Relaxed structures: V6WGe

In V6WGe, one W atom in 4 was replaced by Mn, Zr or Mo. All runs used one cell of 32 atoms, in which the atoms and the lattice relaxed.

V6WGe (Pm-3), relaxed in PBEsol:
{"group": "Pm-3", "cell": {"a": 4.755}, "sites": [["Ge", "1b", 0.5, 0.5, 0.5], ["V", "6g", 0, 0.2474, 0.5], ["W", "1a", 0, 0, 0]]}

V6WGe (Pm-3), relaxed in r2SCAN+rVV10:
{"group": "Pm-3", "cell": {"a": 4.775}, "sites": [["Ge", "1b", 0.5, 0.5, 0.5], ["V", "6g", 0, 0.2471, 0.5], ["W", "1a", 0, 0, 0]]}

V6WGe (Pm-3), relaxed in HSE06:
{"group": "Pm-3", "cell": {"a": 4.766}, "sites": [["Ge", "1b", 0.5, 0.5, 0.5], ["V", "6g", 0, 0.2471, 0.5], ["W", "1a", 0, 0, 0]]}

V6WGe (Pm-3), relaxed in HISS:
{"group": "Pm-3", "cell": {"a": 4.749}, "sites": [["Ge", "1b", 0.5, 0.5, 0.5], ["V", "6g", 0, 0.2473, 0.5], ["W", "1a", 0, 0, 0]]}

Mn substituting for W in V6WGe (Pm-3), 1 in 4, relaxed in r2SCAN:
{"group": "Im-3", "cell": {"a": 9.523}, "sites": [["Ge", "8c", 0.25, 0.25, 0.25], ["Mn", "2a", 0, 0, 0], ["V", "24g", 0, 0.1208, 0.2451], ["V", "24g", 0, 0.3754, 0.2497], ["W", "6b", 0, 0, 0.5]]}

Mn substituting for W in V6WGe (Pm-3), 1 in 4, relaxed in PBEsol:
{"group": "Im-3", "cell": {"a": 9.46}, "sites": [["Ge", "8c", 0.25, 0.25, 0.25], ["Mn", "2a", 0, 0, 0], ["V", "24g", 0, 0.121, 0.2449], ["V", "24g", 0, 0.3753, 0.2495], ["W", "6b", 0, 0, 0.5]]}

Mn substituting for W in V6WGe (Pm-3), 1 in 4, relaxed in r2SCAN+rVV10:
{"group": "Im-3", "cell": {"a": 9.499}, "sites": [["Ge", "8c", 0.25, 0.25, 0.25], ["Mn", "2a", 0, 0, 0], ["V", "24g", 0, 0.1209, 0.245], ["V", "24g", 0, 0.3753, 0.2497], ["W", "6b", 0, 0, 0.5]]}

Mn substituting for W in V6WGe (Pm-3), 1 in 4, relaxed in HSE06:
{"group": "Im-3", "cell": {"a": 9.477}, "sites": [["Ge", "8c", 0.25, 0.25, 0.25], ["Mn", "2a", 0, 0, 0], ["V", "24g", 0, 0.1201, 0.2452], ["V", "24g", 0, 0.3745, 0.2507], ["W", "6b", 0, 0, 0.5]]}

Mn substituting for W in V6WGe (Pm-3), 1 in 4, relaxed in HISS:
{"group": "Im-3", "cell": {"a": 9.443}, "sites": [["Ge", "8c", 0.25, 0.25, 0.25], ["Mn", "2a", 0, 0, 0], ["V", "24g", 0, 0.1197, 0.2459], ["V", "24g", 0, 0.3741, 0.2511], ["W", "6b", 0, 0, 0.5]]}

Zr substituting for W in V6WGe (Pm-3), 1 in 4, relaxed in r2SCAN:
{"group": "Im-3", "cell": {"a": 9.614}, "sites": [["Ge", "8c", 0.25, 0.25, 0.25], ["V", "24g", 0, 0.1253, 0.2557], ["V", "24g", 0, 0.3765, 0.2509], ["W", "6b", 0, 0, 0.5], ["Zr", "2a", 0, 0, 0]]}

Zr substituting for W in V6WGe (Pm-3), 1 in 4, relaxed in PBEsol:
{"group": "Im-3", "cell": {"a": 9.547}, "sites": [["Ge", "8c", 0.25, 0.25, 0.25], ["V", "24g", 0, 0.1255, 0.2556], ["V", "24g", 0, 0.3761, 0.2508], ["W", "6b", 0, 0, 0.5], ["Zr", "2a", 0, 0, 0]]}

Zr substituting for W in V6WGe (Pm-3), 1 in 4, relaxed in r2SCAN+rVV10:
{"group": "Im-3", "cell": {"a": 9.589}, "sites": [["Ge", "8c", 0.25, 0.25, 0.25], ["V", "24g", 0, 0.1253, 0.2556], ["V", "24g", 0, 0.3764, 0.2509], ["W", "6b", 0, 0, 0.5], ["Zr", "2a", 0, 0, 0]]}

Zr substituting for W in V6WGe (Pm-3), 1 in 4, relaxed in HSE06:
{"group": "Im-3", "cell": {"a": 9.575}, "sites": [["Ge", "8c", 0.25, 0.25, 0.25], ["V", "24g", 0, 0.1248, 0.2557], ["V", "24g", 0, 0.3762, 0.252], ["W", "6b", 0, 0, 0.5], ["Zr", "2a", 0, 0, 0]]}

Zr substituting for W in V6WGe (Pm-3), 1 in 4, relaxed in HISS:
{"group": "Im-3", "cell": {"a": 9.545}, "sites": [["Ge", "8c", 0.25, 0.25, 0.25], ["V", "24g", 0, 0.125, 0.2554], ["V", "24g", 0, 0.3766, 0.252], ["W", "6b", 0, 0, 0.5], ["Zr", "2a", 0, 0, 0]]}

Mo substituting for W in V6WGe (Pm-3), 1 in 4, relaxed in r2SCAN:
{"group": "Im-3", "cell": {"a": 9.57}, "sites": [["Ge", "8c", 0.25, 0.25, 0.25], ["Mo", "2a", 0, 0, 0], ["V", "24g", 0, 0.1232, 0.2501], ["V", "24g", 0, 0.3761, 0.2501], ["W", "6b", 0, 0, 0.5]]}

Mo substituting for W in V6WGe (Pm-3), 1 in 4, relaxed in PBEsol:
{"group": "Im-3", "cell": {"a": 9.505}, "sites": [["Ge", "8c", 0.25, 0.25, 0.25], ["Mo", "2a", 0, 0, 0], ["V", "24g", 0, 0.1234, 0.25], ["V", "24g", 0, 0.3759, 0.25], ["W", "6b", 0, 0, 0.5]]}

Mo substituting for W in V6WGe (Pm-3), 1 in 4, relaxed in r2SCAN+rVV10:
{"group": "Im-3", "cell": {"a": 9.546}, "sites": [["Ge", "8c", 0.25, 0.25, 0.25], ["Mo", "2a", 0, 0, 0], ["V", "24g", 0, 0.1232, 0.2501], ["V", "24g", 0, 0.3761, 0.2501], ["W", "6b", 0, 0, 0.5]]}

Mo substituting for W in V6WGe (Pm-3), 1 in 4, relaxed in HSE06:
{"group": "Im-3", "cell": {"a": 9.526}, "sites": [["Ge", "8c", 0.25, 0.25, 0.25], ["Mo", "2a", 0, 0, 0], ["V", "24g", 0, 0.1229, 0.2501], ["V", "24g", 0, 0.3758, 0.2507], ["W", "6b", 0, 0, 0.5]]}

Mo substituting for W in V6WGe (Pm-3), 1 in 4, relaxed in HISS:
{"group": "Im-3", "cell": {"a": 9.492}, "sites": [["Ge", "8c", 0.25, 0.25, 0.25], ["Mo", "2a", 0, 0, 0], ["V", "24g", 0, 0.1227, 0.2503], ["V", "24g", 0, 0.3753, 0.2512], ["W", "6b", 0, 0, 0.5]]}
